Relaxed structures: NiTiO3

In NiTiO3, every Ti atom was replaced by Zr, Sn or Hf. Each began in the structure of NiTiO3, and the atoms and the lattice relaxed within its symmetry.

NiZrO3 (R3c), spin-polarized, relaxed in PBEsol (VASP):
{"group": "R3c", "cell": {"a": 5.163, "c": 14.324}, "sites": [["Ni", "6a", 0, 0, 0.2958], ["O", "18b", 0.0113, 0.3117, 0.3915], ["Zr", "6a", 0, 0, 0.4959]]}

NiHfO3 (R3c), spin-polarized, relaxed in PBEsol (VASP):
{"group": "R3c", "cell": {"a": 5.133, "c": 14.306}, "sites": [["Hf", "6a", 0, 0, 0.0067], ["Ni", "6a", 0, 0, 0.2044], ["O", "18b", 0.0283, 0.3573, 0.2742]]}

NiHfO3 (R3c), held on the lattice of NiTiO3, spin-polarized, relaxed in r2SCAN (VASP):
{"group": "R3c", "cell": {"a": 5.005, "c": 13.839}, "sites": [["Hf", "6a", 0, 0, 0.0037], ["Ni", "6a", 0, 0, 0.2055], ["O", "18b", 0.0324, 0.3544, 0.2748]]}

NiHfO3 (R3c), held on the lattice of NiTiO3, spin-polarized, relaxed in PBEsol (VASP):
{"group": "R3c", "cell": {"a": 4.944, "c": 13.86}, "sites": [["Hf", "6a", 0, 0, 0.0048], ["Ni", "6a", 0, 0, 0.2026], ["O", "18b", 0.0338, 0.3482, 0.2754]]}
